Zr2Ti2Te3Se4S (Pm)

Zr2Ti2Te3Se4S was modelled from ZrTiSe4 (P2/m) by making a 2 + 2 superlattice of Se and S (100) planes, then replacing 75% of the S by Te in an ordered pattern.

How was it computed?
r2SCAN+D3(BJ): meta-GGA DFT (VASP), gave the structure
rev-vdW-DF2: plane-wave DFT (VASP), relaxed for itself

Computing times, on virtual CPUs of a shared Intel Xeon server
Method | k-points | One run
r2SCAN+D3(BJ) (VASP) | 8×5×3 | not given
r2SCAN+D3(BJ) (GPAW) | 8×5×3 | 5.8 min on 8 CPUs
rev-vdW-DF2 (VASP) | 8×5×3 | not given
r2SCAN+rVV10 (VASP) | 8×5×3 | not given
OFR2 (VASP) | 8×5×3 | not given
HSE06+D3(BJ) (VASP) | 5×3×2 | not given
One run is the wall time to compute the 12-atom cell from scratch, at fixed geometry with those k-points, plus any analysis of its bands, orbitals and charges, which differs between methods.

The formation energy's elemental references include the S8 molecule. The density of states is a broadened average over interpolated bands, and can be 20% or more from the value at the Fermi level itself.

Where are the atoms?
The crystal is monoclinic (Pm). Its primitive cell in POSCAR format:
Zr2Ti2Te3Se4S
1.0
0 -3.7135 0
-6.4604 0 -0.0085
-0.0357 0 -12.7479
Ti Te Se S Zr
2 3 4 1 2
Direct
0.5 0.4998 0.0198
0.5 0.509 0.4907
0 0.3458 0.8767
0.5 0.178 0.6328
0.5 0.8239 0.8717
0 0.3426 0.3745
0 0.6541 0.1321
0.5 0.1792 0.1367
0.5 0.8236 0.3649
0 0.6535 0.5927
0 0 0.0211
0 0.9903 0.4862

What is known of its stability?
Its r2SCAN+D3(BJ) energy of mixing from ZrTiSe2S2 and ZrTiTe2Se2 in the P2/m structure is +11 meV/atom.

What does the calculation predict?
Method | Formation energy (eV/atom) | Volume per atom (Å³) | Density of states within 0.4 eV of E_F (states/eV per atom)
r2SCAN+D3(BJ) | −1.263 | 25.49 | 0.30
rev-vdW-DF2 | −1.109 | 25.01 | 0.39

It has no band gap in r2SCAN+D3(BJ).